Hf2PdPt3 (P4mm)

Hf2PdPt3 was modelled from Hf2PdAu3 (P4mm) by replacing Au by Pt.

Method
Our DFT code relaxed the cell in r2SCAN, with our DFT code's soft PAW datasets, plane waves to 500 eV, Gaussian smearing of 0.1 eV. A copy was also relaxed with PBEsol (our DFT code).

Computing times, on virtual CPUs of a shared Intel Xeon server
Method | k-points | One run
r2SCAN (our DFT code) | 10×10×4 | 92 s on 1 CPU
PBEsol (our DFT code) | 10×10×4 | 62 s on 1 CPU
MS-B86bl (VASP) | 10×10×4 | not given
r2SCAN+D3(BJ)+SOC (our DFT code) | 10×10×4 | 2.3 min on 2 CPUs
HSE06 (our DFT code) | 8×8×3 | 77 s on 4 CPUs
One run is the wall time to compute the 6-atom cell from scratch, at fixed geometry with those k-points, plus any analysis of its bands, orbitals and charges, which differs between methods.

The plasma energy is the unscreened one, from the bands' slopes on the Fermi surface, which was sampled on a fine grid of its own, and not on the k-mesh. It is not the plasmon's energy, which is shifted by transitions between bands. Among metals that have been measured, Drude fits to optical data mostly come within 10% of such values for simple and noble metals. They are up to about 40% lower for transition metals and their compounds, and lower still for strongly correlated ones. The mean over directions is a root mean square. Spin-orbit coupling can matter with Hf and Pt: in tests on metals with 5d elements, it lowered the plasma energy by 5% typically and 17% at most. The product ρλ of resistivity and mean free path follows from the Fermi surface alone, which was sampled on a fine grid of its own, and not on the k-mesh. It assumes one mean free path λ for all electrons, and gives neither ρ nor λ by itself. The smaller it is, the less resistivity a thin film's or wire's surfaces add. As a guide to real films it is rough: among metals that have been measured, fits to resistivity against thickness match it for some, and are larger for most, at times tenfold. The mean over directions is a harmonic one. Spin-orbit coupling can matter with Hf and Pt: in tests on W and Pt, it raised ρλ by 10 to 25%.

Structure
The crystal is tetragonal (P4mm). Its primitive cell in POSCAR format:
Hf2PdPt3
1.0
3.4342 0 0
0 3.4342 0
0 0 8.6946
Pd Hf Pt
1 2 3
Direct
0 0 0.3325
0 0 0.9956
0.5 0.5 0.4989
0 0 0.6515
0.5 0.5 0.1585
0.5 0.5 0.837

Properties
Formation energy (eV/atom): r2SCAN gives −1.056, PBEsol gives −0.977
Volume per atom (Å³): r2SCAN gives 17.09, PBEsol gives 16.76
Drude plasma energy (mean over directions), in eV: r2SCAN gives 4.43, PBEsol gives 4.50
Resistivity times mean free path, ρλ (mean over directions), in 10⁻¹⁶ Ω m²: r2SCAN gives 13.3, PBEsol gives 12.5

It has no band gap in r2SCAN. It has none in HSE06 either.

Stability
At 0 K, PBEsol finds an imaginary vibration in a supercell of 192 atoms, which may only come from too few k-points.